Relaxed structures: Ru3Ir2Co5

In Ru3Ir2Co5, every Ru atom was replaced by Ni, Ag or Pt. Each began in the structure of Ru3Ir2Co5, and the atoms and the lattice relaxed within its symmetry.

Ni3Ir2Co5 (P3m1), held on the lattice of Ru3Ir2Co5, spin-polarized, relaxed in PBEsol (VASP):
{"group": "P3m1", "cell": {"a": 2.634, "c": 20.354}, "sites": [["Co", "1b", "1/3", "2/3", 0.0471], ["Co", "1b", "1/3", "2/3", 0.4485], ["Co", "1c", "2/3", "1/3", 0.1435], ["Co", "1c", "2/3", "1/3", 0.3535], ["Co", "1c", "2/3", "1/3", 0.9509], ["Ir", "1b", "1/3", "2/3", 0.2479], ["Ir", "1b", "1/3", "2/3", 0.6517], ["Ni", "1b", "1/3", "2/3", 0.8548], ["Ni", "1c", "2/3", "1/3", 0.5462], ["Ni", "1c", "2/3", "1/3", 0.7558]]}
